Relaxed structures: NiSiGe

In NiSiGe, a fraction x of the Ni atoms was replaced by Pt. Every composition used one cell of 24 atoms with 8 of these sites, and the atoms and the lattice relaxed.

NiSiGe (P4/mmm), relaxed in r2SCAN:
{"group": "P4/mmm", "cell": {"a": 3.906, "c": 11.14}, "sites": [["Ge", "4i", 0, 0.5, 0.3673], ["Ni", "1c", 0.5, 0.5, 0], ["Ni", "1d", 0.5, 0.5, 0.5], ["Ni", "2g", 0, 0, 0.2284], ["Si", "4i", 0, 0.5, 0.1177]]}

NiSiGe (P4/mmm), relaxed in PBEsol:
{"group": "P4/mmm", "cell": {"a": 3.907, "c": 11.099}, "sites": [["Ge", "4i", 0, 0.5, 0.3679], ["Ni", "1c", 0.5, 0.5, 0], ["Ni", "1d", 0.5, 0.5, 0.5], ["Ni", "2g", 0, 0, 0.229], ["Si", "4i", 0, 0.5, 0.1181]]}

Ni3PtSi4Ge4 (I4/mmm), relaxed in PBEsol:
{"group": "I4/mmm", "cell": {"a": 5.619, "c": 22.586}, "sites": [["Ge", "16m", 0.2443, 0.2443, 0.0642], ["Ni", "4c", 0, 0.5, 0], ["Ni", "4d", 0, 0.5, 0.25], ["Ni", "4e", 0, 0, 0.1343], ["Pt", "4e", 0, 0, 0.3616], ["Si", "16m", 0.2375, 0.2375, 0.193]]}

Ni3Pt5Si8Ge8 (I4/mmm), relaxed in PBEsol:
{"group": "I4/mmm", "cell": {"a": 5.749, "c": 23.142}, "sites": [["Ge", "16m", 0.2418, 0.2418, 0.0649], ["Ni", "2a", 0, 0, 0], ["Ni", "4e", 0, 0, 0.249], ["Pt", "2b", 0, 0, 0.5], ["Pt", "8g", 0, 0.5, 0.1383], ["Si", "16m", 0.248, 0.248, 0.3043]]}

NiPt3Si4Ge4 (P4/mmm), relaxed in r2SCAN:
{"group": "P4/mmm", "cell": {"a": 4.1, "c": 11.662}, "sites": [["Ge", "4i", 0, 0.5, 0.364], ["Ni", "1c", 0.5, 0.5, 0], ["Pt", "1d", 0.5, 0.5, 0.5], ["Pt", "2g", 0, 0, 0.2209], ["Si", "4i", 0, 0.5, 0.107]]}

NiPt3Si4Ge4 (P4/mmm), relaxed in PBEsol:
{"group": "P4/mmm", "cell": {"a": 4.101, "c": 11.594}, "sites": [["Ge", "4i", 0, 0.5, 0.3644], ["Ni", "1c", 0.5, 0.5, 0], ["Pt", "1d", 0.5, 0.5, 0.5], ["Pt", "2g", 0, 0, 0.2216], ["Si", "4i", 0, 0.5, 0.1075]]}

PtSiGe (P4/mmm), relaxed in r2SCAN:
{"group": "P4/mmm", "cell": {"a": 4.183, "c": 11.702}, "sites": [["Ge", "4i", 0, 0.5, 0.3677], ["Pt", "1c", 0.5, 0.5, 0], ["Pt", "1d", 0.5, 0.5, 0.5], ["Pt", "2g", 0, 0, 0.2272], ["Si", "4i", 0, 0.5, 0.1175]]}

PtSiGe (P4/mmm), relaxed in PBEsol:
{"group": "P4/mmm", "cell": {"a": 4.178, "c": 11.657}, "sites": [["Ge", "4i", 0, 0.5, 0.3682], ["Pt", "1c", 0.5, 0.5, 0], ["Pt", "1d", 0.5, 0.5, 0.5], ["Pt", "2g", 0, 0, 0.2283], ["Si", "4i", 0, 0.5, 0.118]]}
